Relaxed structures: MnPd9Au2

In MnPd9Au2, one Au atom in 4 was replaced by Cu, Zn or Ag. All runs used one cell of 24 atoms, in which the atoms and the lattice relaxed.

MnPd9Au2 (P4/mmm), spin-polarized, relaxed in r2SCAN:
{"group": "P4/mmm", "cell": {"a": 3.926, "c": 11.924}, "sites": [["Au", "2g", 0, 0, 0.3317], ["Mn", "1a", 0, 0, 0], ["Pd", "1c", 0.5, 0.5, 0], ["Pd", "2e", 0, 0.5, 0.5], ["Pd", "2h", 0.5, 0.5, 0.3292], ["Pd", "4i", 0, 0.5, 0.1608]]}

MnPd9Au2 (P4/mmm), spin-polarized, relaxed in PBEsol:
{"group": "P4/mmm", "cell": {"a": 3.886, "c": 11.8}, "sites": [["Au", "2g", 0, 0, 0.3311], ["Mn", "1a", 0, 0, 0], ["Pd", "1c", 0.5, 0.5, 0], ["Pd", "2e", 0, 0.5, 0.5], ["Pd", "2h", 0.5, 0.5, 0.3291], ["Pd", "4i", 0, 0.5, 0.1597]]}

MnPd9Au2 (P4/mmm), spin-polarized, relaxed in HSE06:
{"group": "P4/mmm", "cell": {"a": 3.931, "c": 11.97}, "sites": [["Au", "2g", 0, 0, 0.3321], ["Mn", "1a", 0, 0, 0], ["Pd", "1c", 0.5, 0.5, 0], ["Pd", "2e", 0, 0.5, 0.5], ["Pd", "2h", 0.5, 0.5, 0.3289], ["Pd", "4i", 0, 0.5, 0.1615]]}

Cu substituting for Au in MnPd9Au2 (P4/mmm), 1 in 4, spin-polarized, relaxed in r2SCAN:
{"group": "I4mm", "cell": {"a": 5.532, "c": 23.674}, "sites": [["Au", "2a", 0, 0, 0.3335], ["Au", "2a", 0, 0, 0.6658], ["Au", "2a", 0, 0, 0.8328], ["Cu", "2a", 0, 0, 0.166], ["Mn", "2a", 0, 0, 0.0006], ["Mn", "2a", 0, 0, 0.5012], ["Pd", "4b", 0, 0.5, 0.0011], ["Pd", "4b", 0, 0.5, 0.1648], ["Pd", "4b", 0, 0.5, 0.3341], ["Pd", "8c", 0.2466, 0.2466, 0.2478], ["Pd", "8c", 0.2469, 0.2469, 0.0826], ["Pd", "8c", 0.2499, 0.2499, 0.9196]]}

Cu substituting for Au in MnPd9Au2 (P4/mmm), 1 in 4, spin-polarized, relaxed in PBEsol:
{"group": "I4mm", "cell": {"a": 5.482, "c": 23.407}, "sites": [["Au", "2a", 0, 0, 0.3338], ["Au", "2a", 0, 0, 0.6656], ["Au", "2a", 0, 0, 0.833], ["Cu", "2a", 0, 0, 0.1658], ["Mn", "2a", 0, 0, 0.0007], ["Mn", "2a", 0, 0, 0.5011], ["Pd", "4b", 0, 0.5, 0.0011], ["Pd", "4b", 0, 0.5, 0.1647], ["Pd", "4b", 0, 0.5, 0.3342], ["Pd", "8c", 0.2468, 0.2468, 0.2479], ["Pd", "8c", 0.2471, 0.2471, 0.0821], ["Pd", "8c", 0.2499, 0.2499, 0.92]]}

Cu substituting for Au in MnPd9Au2 (P4/mmm), 1 in 4, spin-polarized, relaxed in HSE06:
{"group": "I4mm", "cell": {"a": 5.548, "c": 23.754}, "sites": [["Au", "2a", 0, 0, 0.3332], ["Au", "2a", 0, 0, 0.6661], ["Au", "2a", 0, 0, 0.833], ["Cu", "2a", 0, 0, 0.1661], ["Mn", "2a", 0, 0, 0.0005], ["Mn", "2a", 0, 0, 0.5011], ["Pd", "4b", 0, 0.5, 0.001], ["Pd", "4b", 0, 0.5, 0.1651], ["Pd", "4b", 0, 0.5, 0.3338], ["Pd", "8c", 0.2471, 0.2471, 0.2482], ["Pd", "8c", 0.2477, 0.2477, 0.0829], ["Pd", "8c", 0.2497, 0.2497, 0.4189]]}

Zn substituting for Au in MnPd9Au2 (P4/mmm), 1 in 4, spin-polarized, relaxed in r2SCAN:
{"group": "I4mm", "cell": {"a": 5.541, "c": 23.68}, "sites": [["Au", "2a", 0, 0, 0.3335], ["Au", "2a", 0, 0, 0.6658], ["Au", "2a", 0, 0, 0.833], ["Mn", "2a", 0, 0, 0.0007], ["Mn", "2a", 0, 0, 0.5009], ["Pd", "4b", 0, 0.5, 0.0009], ["Pd", "4b", 0, 0.5, 0.1649], ["Pd", "4b", 0, 0.5, 0.3343], ["Pd", "8c", 0.247, 0.247, 0.2481], ["Pd", "8c", 0.2473, 0.2473, 0.0823], ["Pd", "8c", 0.2499, 0.2499, 0.9195], ["Zn", "2a", 0, 0, 0.1665]]}

Zn substituting for Au in MnPd9Au2 (P4/mmm), 1 in 4, spin-polarized, relaxed in PBEsol:
{"group": "I4mm", "cell": {"a": 5.493, "c": 23.396}, "sites": [["Au", "2a", 0, 0, 0.3338], ["Au", "2a", 0, 0, 0.6656], ["Au", "2a", 0, 0, 0.8333], ["Mn", "2a", 0, 0, 0.0007], ["Mn", "2a", 0, 0, 0.5009], ["Pd", "4b", 0, 0.5, 0.0008], ["Pd", "4b", 0, 0.5, 0.1648], ["Pd", "4b", 0, 0.5, 0.3344], ["Pd", "8c", 0.2473, 0.2473, 0.2483], ["Pd", "8c", 0.2476, 0.2476, 0.0817], ["Pd", "8c", 0.2499, 0.2499, 0.9199], ["Zn", "2a", 0, 0, 0.1661]]}

Zn substituting for Au in MnPd9Au2 (P4/mmm), 1 in 4, spin-polarized, relaxed in HSE06:
{"group": "I4mm", "cell": {"a": 5.562, "c": 23.722}, "sites": [["Au", "2a", 0, 0, 0.3332], ["Au", "2a", 0, 0, 0.6661], ["Au", "2a", 0, 0, 0.833], ["Mn", "2a", 0, 0, 0.0005], ["Mn", "2a", 0, 0, 0.5009], ["Pd", "4b", 0, 0.5, 0.0008], ["Pd", "4b", 0, 0.5, 0.1652], ["Pd", "4b", 0, 0.5, 0.334], ["Pd", "8c", 0.2471, 0.2471, 0.2484], ["Pd", "8c", 0.2477, 0.2477, 0.0828], ["Pd", "8c", 0.2497, 0.2497, 0.4188], ["Zn", "2a", 0, 0, 0.1665]]}

Ag substituting for Au in MnPd9Au2 (P4/mmm), 1 in 4, spin-polarized, relaxed in r2SCAN:
{"group": "I4mm", "cell": {"a": 5.551, "c": 23.829}, "sites": [["Ag", "2a", 0, 0, 0.1657], ["Au", "2a", 0, 0, 0.3338], ["Au", "2a", 0, 0, 0.6659], ["Au", "2a", 0, 0, 0.8344], ["Mn", "2a", 0, 0, 0.0003], ["Mn", "2a", 0, 0, 0.4999], ["Pd", "4b", 0, 0.5, 0.0001], ["Pd", "4b", 0, 0.5, 0.1647], ["Pd", "4b", 0, 0.5, 0.3351], ["Pd", "8c", 0.2498, 0.2498, 0.5806], ["Pd", "8c", 0.2499, 0.2499, 0.4196], ["Pd", "8c", 0.2499, 0.2499, 0.7498]]}

Ag substituting for Au in MnPd9Au2 (P4/mmm), 1 in 4, spin-polarized, relaxed in PBEsol:
{"group": "I4mm", "cell": {"a": 5.501, "c": 23.535}, "sites": [["Ag", "2a", 0, 0, 0.1655], ["Au", "2a", 0, 0, 0.334], ["Au", "2a", 0, 0, 0.6656], ["Au", "2a", 0, 0, 0.8345], ["Mn", "2a", 0, 0, 0.0003], ["Mn", "2a", 0, 0, 0.5], ["Pd", "4b", 0, 0.5, 0.0001], ["Pd", "4b", 0, 0.5, 0.1647], ["Pd", "4b", 0, 0.5, 0.3352], ["Pd", "8c", 0.2499, 0.2499, 0.5803], ["Pd", "8c", 0.2499, 0.2499, 0.42], ["Pd", "8c", 0.25, 0.25, 0.7498]]}

Ag substituting for Au in MnPd9Au2 (P4/mmm), 1 in 4, spin-polarized, relaxed in HSE06:
{"group": "I4mm", "cell": {"a": 5.568, "c": 23.889}, "sites": [["Ag", "2a", 0, 0, 0.1658], ["Au", "2a", 0, 0, 0.3335], ["Au", "2a", 0, 0, 0.6662], ["Au", "2a", 0, 0, 0.8344], ["Mn", "2a", 0, 0, 0.0001], ["Mn", "2a", 0, 0, 0.4999], ["Pd", "4b", 0, 0.5, 0], ["Pd", "4b", 0, 0.5, 0.1651], ["Pd", "4b", 0, 0.5, 0.3349], ["Pd", "8c", 0.2493, 0.2493, 0.5811], ["Pd", "8c", 0.2495, 0.2495, 0.4189], ["Pd", "8c", 0.2497, 0.2497, 0.75]]}
